Relaxed structures: NbWS2Se2

In NbWS2Se2, one S atom in 8 (next to 3 Nb) was replaced by N or P. All runs used one cell of 24 atoms, in which the atoms and the lattice relaxed.

N substituting for S (next to 3 Nb) in NbWS2Se2 (P3m1), 1 in 8, relaxed in PBE+D3(BJ) (VASP):
{"group": "P3m1", "cell": {"a": 6.542, "c": 12.391}, "sites": [["N", "1a", 0, 0, 0.3359], ["Nb", "1b", "1/3", "2/3", 0.2623], ["Nb", "3d", 0.3213, 0.1607, 0.2681], ["S", "1b", "1/3", "2/3", 0.6181], ["S", "3d", 0.0024, 0.5012, 0.3901], ["S", "3d", 0.3334, 0.1667, 0.6178], ["Se", "1a", 0, 0, 0.1121], ["Se", "1b", "1/3", "2/3", 0.8779], ["Se", "3d", 0.3336, 0.1668, 0.8776], ["Se", "3d", 0.5021, 0.0041, 0.1241], ["W", "1a", 0, 0, 0.7401], ["W", "3d", 0.5001, 0.0001, 0.7401]]}

P substituting for S (next to 3 Nb) in NbWS2Se2 (P3m1), 1 in 8, relaxed in PBE+D3(BJ) (VASP):
{"group": "P3m1", "cell": {"a": 6.581, "c": 12.328}, "sites": [["Nb", "1b", "1/3", "2/3", 0.2601], ["Nb", "3d", 0.3397, 0.1699, 0.2629], ["P", "1a", 0, 0, 0.3815], ["S", "1b", "1/3", "2/3", 0.617], ["S", "3d", 0.0046, 0.5023, 0.3874], ["S", "3d", 0.3326, 0.1663, 0.6169], ["Se", "1a", 0, 0, 0.1217], ["Se", "1b", "1/3", "2/3", 0.8768], ["Se", "3d", 0.0005, 0.5003, 0.1175], ["Se", "3d", 0.3335, 0.1667, 0.8771], ["W", "1a", 0, 0, 0.7398], ["W", "3d", 0.5, 0, 0.7393]]}
